Relaxed structures: V2CB

Films of V2CB with (110) faces were cut to different thicknesses. Each has the bulk's composition, and bare surfaces. Indices refer to the conventional cell of the ordered crystal (P4/mmm). On the cubic axes of the simpler crystal in which C and B aren't told apart, (110) is of the type {100}. The in-plane lattice was held at the bulk's, and all atoms relaxed.

The (110) surface of V2CB (P4/mmm), 4.2 Å film, relaxed in PBE (GPAW):
8
Lattice="4.2115 0 0 0 4.2287 0 0 0 15.11" pbc="T T F"
B 2.106 2.114 6.339
C 0 0 6.474
V 2.106 0 6.593
V 0 2.114 6.617
V 0 0 8.493
V 2.106 2.114 8.517
C 0 2.114 8.636
B 2.106 0 8.77

The (110) surface of V2CB (P4/mmm), 6.3 Å film, relaxed in PBE (GPAW):
12
Lattice="4.2115 0 0 0 4.2287 0 0 0 17.2199" pbc="T T F"
B 2.106 2.114 6.372
C 0 0 6.454
V 2.106 0 6.573
V 0 2.114 6.649
V 0 0 8.61
B 2.106 0 8.61
C 0 2.114 8.61
V 2.106 2.114 8.61
V 2.106 0 10.647
V 0 2.114 10.571
C 0 0 10.766
B 2.106 2.114 10.848

The (110) surface of V2CB (P4/mmm), 8.4 Å film, relaxed in PBE (GPAW):
16
Lattice="4.2115 0 0 0 4.2287 0 0 0 19.3299" pbc="T T F"
C 0 0 6.446
B 2.106 2.114 6.365
V 2.106 0 6.564
V 0 2.114 6.652
B 2.106 0 8.608
C 0 2.114 8.601
V 2.106 2.114 8.62
V 0 0 8.654
C 0 0 10.729
V 2.106 0 10.71
V 0 2.114 10.676
B 2.106 2.114 10.722
V 0 0 12.678
V 2.106 2.114 12.766
C 0 2.114 12.883
B 2.106 0 12.965
